Y5SiTe5 (C2/m)

This crystal was derived from Sc5SiTe5 (C2/m) by replacing Sc by Y.

We optimised the atoms and lattice with plane-wave r2SCAN in our DFT code, keeping the symmetry. For comparison we relaxed it with PBEsol (our DFT code) and the machine-learned potential MACE-MPA-0.

Computing times, on virtual CPUs of a shared AMD EPYC server
Method | k-points | One run
r2SCAN (our DFT code) | 7×7×5 | 91 s on 2 CPUs
r2SCAN (VASP) | 7×7×5 | not given
PBEsol (our DFT code) | 7×7×5 | 1.8 min on 1 CPU
r2SCAN+SOC (our DFT code) | 7×7×5 | 2.9 min on 6 CPUs
HSE06 (our DFT code) | 7×7×5 | 82 s on 16 CPUs
HISS (our DFT code) | 7×7×5 | 90 s on 16 CPUs
MACE-MPA-0 | n/a | under 1 s on 1 CPU
One run is the wall time to compute the 11-atom cell from scratch, at fixed geometry with those k-points, plus any analysis of its bands, orbitals and charges, which differs between methods.

The density of states is a broadened average over interpolated bands, and can be 20% or more from the value at the Fermi level itself.

The crystal is monoclinic (C2/m). Its primitive cell in extended XYZ format, in Å:
11
Lattice="6.8533 -3.0553 0.0035 6.8533 3.0553 0.0035 -2.7645 0 8.1595" pbc="T T T"
Si 6.853 0 0.004
Y 0 0 0
Y 4.288 0 1.308
Y 6.655 0 6.859
Y 2.836 0 5.579
Y 8.106 0 2.587
Te 5.471 0 4.083
Te -0.019 0 6.759
Te 10.961 0 1.408
Te 1.444 0 2.735
Te 9.498 0 5.431

Property | Method and value
Formation energy (eV/atom) | r2SCAN gives −1.576, PBEsol gives −1.357, MACE-MPA-0 gives −1.364
Volume per atom (Å³) | r2SCAN gives 31.07, PBEsol gives 29.57, MACE-MPA-0 gives 31.35
Bulk modulus (GPa) | MACE-MPA-0 gives 47
Density of states within 0.4 eV of E_F (states/eV per atom) | r2SCAN gives 0.24, PBEsol gives 0.24

It has no band gap in r2SCAN, and the states at the Fermi level are mainly Y d. It has none in HSE06 or HISS either.

At 0 K, MACE-MPA-0 finds no imaginary vibration at the zone centre.